Relaxed structures from a DFT study of interstitial B in AlN (P63mc)

They can include metastable forms, forms that only their symmetry keeps from distorting, and reference structures, such as a clean host or a free molecule. Many lattices were held, and may come from another functional.

A supercell with the defect (36 Al, 1 B and 36 N atoms, charge +1), relaxed in r2SCAN:
73
Lattice="9.3154 0 0 4.6577 8.0673 0 0 0 9.952" pbc="T T T"
Al 4.658 4.482 0.007
Al 9.316 7.171 0.003
B 9.315 1.793 1.263
N 3.085 1.783 1.907
N 6.226 1.783 1.907
N 4.655 4.48 1.902
N 7.777 4.468 1.907
N 10.85 4.468 1.907
N 6.206 7.188 1.907
N 9.313 7.169 1.902
N 12.42 7.188 1.907
Al 4.658 0.896 2.475
Al 3.107 3.587 2.489
Al 6.208 3.587 2.489
Al 4.658 6.272 2.489
Al 7.763 6.275 2.475
Al 10.867 6.275 2.475
N 9.313 1.791 2.55
Al 1.701 0.81 2.663
Al 7.614 0.81 2.663
Al 9.315 3.757 2.663
N 4.66 0.896 4.369
N 3.11 3.589 4.381
N 6.21 3.589 4.381
N 4.66 6.274 4.381
N 7.767 6.278 4.369
N 10.868 6.278 4.369
N 1.596 0.875 4.52
N 7.724 0.875 4.52
N 9.318 3.635 4.52
Al 3.149 1.813 5.005
Al 6.167 1.813 5.005
Al 9.316 1.793 4.992
Al 4.658 4.482 4.985
Al 7.724 4.51 5.004
Al 10.907 4.51 5.004
Al 6.215 7.124 5.005
Al 12.417 7.124 5.005
Al 9.316 7.171 4.979
N 3.142 1.813 6.871
N 6.169 1.813 6.871
N 4.655 4.48 6.884
N 7.722 4.502 6.871
N 10.904 4.503 6.871
N 6.208 7.124 6.871
N 12.418 7.124 6.871
N 9.313 7.169 6.885
N 9.313 1.791 6.967
Al 1.631 0.851 7.353
Al 7.684 0.85 7.353
Al 9.315 3.677 7.353
Al 4.657 0.896 7.493
Al 3.116 3.592 7.485
Al 6.199 3.592 7.485
Al 4.658 6.262 7.485
Al 7.763 6.274 7.493
Al 10.867 6.275 7.493
N 1.629 0.856 9.223
N 7.691 0.856 9.223
N 9.318 3.673 9.223
Al 9.316 1.793 9.253
N 4.66 0.901 9.387
N 3.103 3.585 9.383
N 6.217 3.585 9.383
N 4.66 6.282 9.383
N 7.763 6.276 9.387
N 10.872 6.276 9.387
Al 3.091 1.783 9.937
Al 6.225 1.783 9.937
Al 7.779 4.475 9.937
Al 10.852 4.475 9.937
Al 6.212 7.188 9.937
Al 12.419 7.189 9.937

A supercell with the defect (96 Al, 1 B and 96 N atoms, charge +1), relaxed in r2SCAN:
193
Lattice="12.4205 0 0 6.2102 10.7565 0 0 0 14.928" pbc="T T T"
Al 6.21 1.796 0.002
Al 4.654 4.48 0.003
Al 7.767 4.48 0.003
Al 6.21 7.175 0.003
Al 9.313 7.17 0.002
Al 12.42 7.171 0.002
Al 15.528 7.17 0.002
Al 10.868 9.86 0.002
Al 13.973 9.86 0.002
B 12.42 1.793 1.257
N 3.093 1.785 1.905
N 6.21 1.798 1.902
N 9.327 1.785 1.905
N 4.65 4.477 1.906
N 7.769 4.477 1.906
N 10.88 4.476 1.906
N 13.96 4.476 1.905
N 6.21 7.179 1.906
N 9.31 7.168 1.902
N 12.42 7.168 1.906
N 15.53 7.168 1.902
N 7.764 9.873 1.906
N 10.865 9.861 1.906
N 13.975 9.861 1.906
N 17.077 9.874 1.905
Al 4.674 0.897 2.493
Al 7.747 0.897 2.493
N 12.42 1.793 2.542
Al 3.104 3.585 2.505
Al 6.21 3.589 2.493
Al 9.317 3.585 2.506
Al 4.661 6.273 2.493
Al 7.76 6.273 2.493
Al 10.859 6.288 2.493
Al 13.982 6.288 2.493
Al 9.323 8.949 2.493
Al 15.519 8.95 2.493
Al 6.21 8.965 2.506
Al 12.421 8.964 2.493
Al 1.709 0.806 2.657
Al 10.712 0.807 2.657
Al 12.42 3.766 2.657
N 4.659 0.9 4.393
N 7.762 0.9 4.393
N 3.1 3.583 4.407
N 6.211 3.586 4.389
N 9.321 3.583 4.408
N 4.659 6.275 4.389
N 7.763 6.275 4.389
N 10.865 6.275 4.393
N 13.977 6.275 4.393
N 6.211 8.97 4.408
N 9.314 8.962 4.393
N 12.421 8.964 4.389
N 15.528 8.962 4.393
N 1.599 0.87 4.503
N 10.822 0.87 4.503
N 12.421 3.639 4.503
Al 3.135 1.801 5.04
Al 6.21 1.796 4.984
Al 9.286 1.801 5.04
Al 12.421 1.793 4.987
Al 4.663 4.485 4.984
Al 7.758 4.485 4.984
Al 10.846 4.504 5.04
Al 13.995 4.504 5.04
Al 6.21 7.165 4.984
Al 9.313 7.17 4.984
Al 12.42 7.173 4.983
Al 15.528 7.17 4.984
Al 7.771 9.83 5.04
Al 17.07 9.83 5.04
Al 10.87 9.859 4.983
Al 13.971 9.859 4.983
N 3.115 1.796 6.921
N 6.21 1.794 6.878
N 9.305 1.796 6.921
N 12.42 1.792 6.898
N 4.662 4.484 6.878
N 7.758 4.484 6.878
N 10.859 4.488 6.921
N 13.981 4.488 6.921
N 6.21 7.165 6.878
N 9.314 7.17 6.878
N 12.42 7.172 6.878
N 15.526 7.17 6.878
N 7.764 9.849 6.921
N 17.076 9.849 6.921
N 10.869 9.859 6.878
N 13.971 9.859 6.878
Al 1.552 0.897 7.485
Al 4.669 0.89 7.479
Al 7.751 0.89 7.479
Al 10.869 0.897 7.485
Al 3.12 3.594 7.485
Al 6.21 3.586 7.473
Al 9.301 3.594 7.485
Al 12.421 3.584 7.485
Al 4.658 6.274 7.473
Al 7.762 6.274 7.473
Al 10.867 6.288 7.479
Al 13.974 6.288 7.479
Al 6.21 8.947 7.485
Al 9.327 8.957 7.479
Al 12.421 8.964 7.472
Al 15.514 8.957 7.479
N 1.551 0.898 9.398
N 4.669 0.889 9.368
N 7.752 0.889 9.368
N 10.87 0.898 9.398
N 3.119 3.593 9.367
N 6.211 3.585 9.371
N 9.303 3.593 9.367
N 12.421 3.584 9.398
N 4.658 6.275 9.37
N 7.764 6.275 9.37
N 10.87 6.288 9.368
N 13.972 6.288 9.368
N 6.211 8.949 9.367
N 9.328 8.958 9.368
N 12.421 8.964 9.37
N 15.514 8.958 9.367
Al 3.128 1.801 9.931
Al 9.293 1.801 9.931
Al 10.849 4.497 9.931
Al 13.992 4.497 9.931
Al 7.767 9.836 9.931
Al 17.074 9.836 9.931
Al 6.21 1.793 9.963
Al 12.42 1.793 9.975
Al 4.665 4.486 9.964
Al 7.756 4.486 9.964
Al 6.21 7.163 9.964
Al 9.315 7.171 9.963
Al 12.42 7.176 9.963
Al 15.526 7.171 9.963
Al 10.872 9.858 9.963
Al 13.969 9.858 9.963
N 3.14 1.807 11.816
N 9.279 1.807 11.816
N 10.837 4.505 11.816
N 14.003 4.505 11.816
N 7.767 9.821 11.816
N 17.073 9.821 11.816
N 6.21 1.796 11.86
N 12.42 1.792 11.945
N 4.663 4.485 11.861
N 7.757 4.485 11.861
N 6.21 7.164 11.861
N 9.312 7.169 11.86
N 12.42 7.17 11.862
N 15.528 7.169 11.86
N 10.867 9.86 11.862
N 13.973 9.86 11.862
Al 1.639 0.846 12.327
Al 10.782 0.847 12.326
Al 12.42 3.685 12.327
Al 4.669 0.898 12.445
Al 7.752 0.898 12.445
Al 3.112 3.589 12.432
Al 9.309 3.589 12.432
Al 10.862 6.283 12.445
Al 13.98 6.283 12.445
Al 6.21 8.956 12.432
Al 9.32 8.954 12.445
Al 15.521 8.954 12.445
Al 6.21 3.588 12.45
Al 4.66 6.274 12.45
Al 7.761 6.274 12.45
Al 12.421 8.964 12.451
N 1.63 0.852 14.195
N 10.791 0.852 14.195
Al 12.421 1.793 14.222
N 12.421 3.675 14.195
N 4.662 0.899 14.347
N 7.76 0.899 14.347
N 3.097 3.581 14.341
N 6.211 3.588 14.349
N 9.324 3.581 14.34
N 4.66 6.274 14.349
N 7.762 6.274 14.349
N 10.865 6.277 14.347
N 13.977 6.277 14.347
N 6.211 8.974 14.34
N 9.316 8.96 14.347
N 12.421 8.964 14.35
N 15.526 8.96 14.347
Al 3.097 1.783 14.91
Al 9.324 1.783 14.91
Al 10.88 4.48 14.91
Al 13.961 4.479 14.91
Al 7.767 9.872 14.91
Al 17.074 9.872 14.91

A supercell with the defect (36 Al, 1 B and 36 N atoms, charge +1), relaxed in HSE06 with r2SCAN's correction to the forces for the k-mesh:
73
Lattice="9.3133 0 0 4.6567 8.0656 0 0 0 9.9491" pbc="T T T"
Al 4.657 4.481 0.006
Al 9.314 7.17 0.002
B 9.313 1.793 1.273
N 3.084 1.782 1.906
N 6.225 1.782 1.906
N 4.654 4.479 1.902
N 7.775 4.467 1.906
N 10.847 4.467 1.906
N 6.204 7.187 1.906
N 9.311 7.167 1.901
N 12.417 7.187 1.906
Al 4.657 0.896 2.473
Al 3.107 3.586 2.487
Al 6.206 3.586 2.487
Al 4.656 6.27 2.487
Al 7.761 6.273 2.473
Al 10.865 6.273 2.473
N 9.311 1.79 2.557
Al 1.706 0.807 2.665
Al 7.607 0.807 2.665
Al 9.313 3.763 2.665
N 4.659 0.896 4.367
N 3.11 3.589 4.379
N 6.209 3.588 4.379
N 4.659 6.272 4.379
N 7.766 6.277 4.367
N 10.866 6.277 4.367
N 1.597 0.874 4.52
N 7.721 0.874 4.52
N 9.316 3.636 4.52
Al 3.149 1.813 5.004
Al 6.165 1.813 5.004
Al 9.314 1.793 4.988
Al 4.657 4.481 4.982
Al 7.722 4.509 5.004
Al 10.905 4.509 5.004
Al 6.214 7.121 5.004
Al 12.414 7.121 5.004
Al 9.314 7.17 4.976
N 3.142 1.813 6.869
N 6.167 1.812 6.869
N 4.654 4.479 6.881
N 7.72 4.502 6.869
N 10.902 4.502 6.869
N 6.207 7.122 6.869
N 12.415 7.122 6.869
N 9.311 7.167 6.882
N 9.311 1.79 6.961
Al 1.63 0.851 7.35
Al 7.683 0.851 7.35
Al 9.313 3.675 7.35
Al 4.656 0.895 7.491
Al 3.115 3.591 7.483
Al 6.198 3.591 7.483
Al 4.657 6.261 7.483
Al 7.762 6.273 7.491
Al 10.865 6.273 7.491
N 1.626 0.857 9.22
N 7.692 0.857 9.22
N 9.316 3.67 9.22
Al 9.313 1.793 9.254
N 4.659 0.901 9.385
N 3.103 3.584 9.38
N 6.216 3.585 9.38
N 4.659 6.28 9.38
N 7.762 6.274 9.385
N 10.87 6.274 9.385
Al 3.089 1.782 9.933
Al 6.224 1.782 9.933
Al 7.778 4.473 9.933
Al 10.849 4.473 9.933
Al 6.21 7.188 9.933
Al 12.417 7.188 9.933

A supercell with the defect (36 Al, 1 B and 36 N atoms, charge +1), relaxed in PBEsol with r2SCAN's correction to the forces for the k-mesh:
73
Lattice="9.3391 0 0 4.6695 8.0879 0 0 0 9.9644" pbc="T T T"
Al 4.67 4.494 0.006
Al 9.339 7.189 0.002
B 9.34 1.797 1.28
N 3.092 1.788 1.908
N 6.241 1.788 1.908
N 4.667 4.491 1.905
N 7.795 4.479 1.908
N 10.878 4.479 1.908
N 6.221 7.205 1.908
N 9.336 7.187 1.904
N 12.452 7.206 1.908
Al 4.669 0.898 2.474
Al 3.115 3.596 2.489
Al 6.223 3.596 2.489
Al 4.669 6.287 2.489
Al 7.783 6.291 2.474
Al 10.895 6.291 2.474
N 9.336 1.795 2.579
Al 1.711 0.809 2.667
Al 7.628 0.81 2.667
Al 9.339 3.773 2.667
N 4.672 0.898 4.372
N 3.119 3.599 4.385
N 6.226 3.599 4.386
N 4.672 6.289 4.385
N 7.788 6.295 4.373
N 10.896 6.295 4.372
N 1.604 0.876 4.532
N 7.741 0.876 4.531
N 9.342 3.648 4.532
Al 3.159 1.819 5.01
Al 6.181 1.819 5.01
Al 9.339 1.798 4.987
Al 4.67 4.494 4.99
Al 7.741 4.523 5.01
Al 10.937 4.523 5.01
Al 6.231 7.139 5.01
Al 12.448 7.139 5.01
Al 9.339 7.19 4.983
N 3.151 1.819 6.881
N 6.182 1.819 6.881
N 4.667 4.491 6.893
N 7.739 4.514 6.881
N 10.934 4.515 6.881
N 6.223 7.139 6.881
N 12.45 7.139 6.881
N 9.336 7.187 6.893
N 9.336 1.795 6.97
Al 1.634 0.853 7.354
Al 7.705 0.853 7.354
Al 9.339 3.684 7.354
Al 4.669 0.897 7.504
Al 3.124 3.601 7.495
Al 6.214 3.601 7.495
Al 4.669 6.277 7.495
Al 7.783 6.291 7.503
Al 10.895 6.291 7.504
N 1.632 0.859 9.233
N 7.713 0.859 9.233
N 9.342 3.681 9.233
Al 9.34 1.797 9.27
N 4.672 0.904 9.402
N 3.112 3.595 9.397
N 6.233 3.595 9.397
N 4.672 6.298 9.397
N 7.783 6.292 9.402
N 10.901 6.292 9.402
Al 3.097 1.788 9.949
Al 6.243 1.788 9.949
Al 7.8 4.484 9.949
Al 10.879 4.484 9.949
Al 6.227 7.209 9.949
Al 12.452 7.209 9.949
